Relaxed structures: GeSi2

Films of GeSi2 were cut with (001) or (100) faces. Hydrogen caps every broken bond. Indices refer to the conventional cell of the ordered crystal (C2/m). On the cubic axes of the simpler crystal in which Si and Ge aren't told apart, (001) is of the type {311} and (100) is of the type {110}. The in-plane lattice was held at the bulk's, and all atoms relaxed.

The (001) surface of GeSi2 (C2/m), 10.1 Å film, hydrogen-capped, relaxed in PBE (GPAW):
18
Lattice="3.9382 0 0 -1.9691 6.5193 0 0 0 25.3748" pbc="T T F"
H 0 2.645 6.721
H 0 0.151 7.022
Ge 0 1.506 7.791
H 1.969 4.811 8.323
Si 1.969 1.801 9.14
Si 1.969 4.103 9.653
Si 0 4.749 10.812
Si 1.969 0.566 11.152
Ge 0 1.15 12.436
Ge 0 3.587 12.939
Si 1.969 4.171 14.223
Si 1.969 6.507 14.563
Si 1.969 0.634 15.722
Si 1.969 2.936 16.235
H 0 6.445 17.052
Ge 0 3.231 17.584
H 0 4.586 18.353
H 0 2.092 18.654

The (100) surface of GeSi2 (C2/m), 11.8 Å film, hydrogen-capped, relaxed in PBE (GPAW):
16
Lattice="3.9382 0 0 0 5.562 0 0 0 25.313" pbc="T T F"
H 0 0.166 6.514
H 1.969 2.611 6.531
Si 1.969 3.45 7.782
Ge 0 4.829 7.798
Si 0 0.721 9.735
Si 1.969 2.063 9.69
Ge 1.969 3.504 11.643
Si 0 4.916 11.669
Si 0 0.656 13.644
Ge 1.969 2.068 13.67
Si 1.969 3.509 15.623
Si 0 4.851 15.578
Ge 0 0.742 17.515
Si 1.969 2.122 17.531
H 1.969 2.961 18.782
H 0 5.406 18.799
